Relaxed structures: HgSe

One point defect at a time was put into HgSe: Hg vacancy; Se-on-Hg antisite. The perfect cell has 24 atoms. Its lattice was held, and the atoms relaxed.

A neutral Hg vacancy in HgSe (P3121), 24-atom cell, relaxed in PBEsol (VASP):
23
Lattice="8.5237 0 0 -4.2619 7.3818 0 0 0 9.6898" pbc="T T T"
Hg 5.052 1.262 0.049
Hg 2.863 4.959 0
Se 3.144 1.954 1.606
Se 0.999 5.646 1.598
Se 5.262 5.637 1.621
Se 7.332 2.004 1.708
Hg 5.153 3.501 3.042
Hg 2.877 0.002 3.2
Hg 0.687 3.641 3.152
Hg 7.145 0.032 3.282
Se 1.008 1.745 4.845
Se -1.113 5.395 4.764
Se 3.133 5.426 4.845
Se 5.229 1.733 4.926
Hg -3.544 6.204 6.408
Hg 2.81 2.415 6.538
Hg -1.436 2.492 6.49
Hg 0.456 6.213 6.648
Se -1.931 7.352 7.981
Se 0.12 3.7 8.084
Se 4.39 3.688 8.091
Se 2.251 7.376 8.068
Hg -1.434 5.006 9.641

A neutral Se-on-Hg antisite in HgSe (P3121), 24-atom cell, relaxed in PBEsol (VASP):
24
Lattice="8.5237 0 0 -4.2619 7.3818 0 0 0 9.6898" pbc="T T T"
Hg 4.97 1.18 0.021
Hg 2.912 4.884 0.001
Hg -1.311 5.208 0.016
Se 1.031 5.602 1.577
Se -3.287 5.773 1.615
Se 3.236 1.98 1.713
Se 7.261 2.087 1.742
Hg 7.182 0.017 3.234
Hg 0.702 3.671 3.242
Hg 4.831 3.743 3.184
Hg -1.398 7.372 3.272
Se 5.304 1.759 4.816
Se -1.122 5.322 4.804
Se 3.125 5.416 4.813
Se 1.041 1.722 4.879
Hg 2.901 2.47 6.447
Hg 7.096 2.376 6.495
Hg 4.952 6.128 6.451
Hg 0.476 6.413 6.451
Se -1.974 7.333 8.016
Se 4.452 3.655 8.078
Se 2.214 7.29 8.066
Se 0.111 3.327 8.331
Se 0.356 1.353 9.683
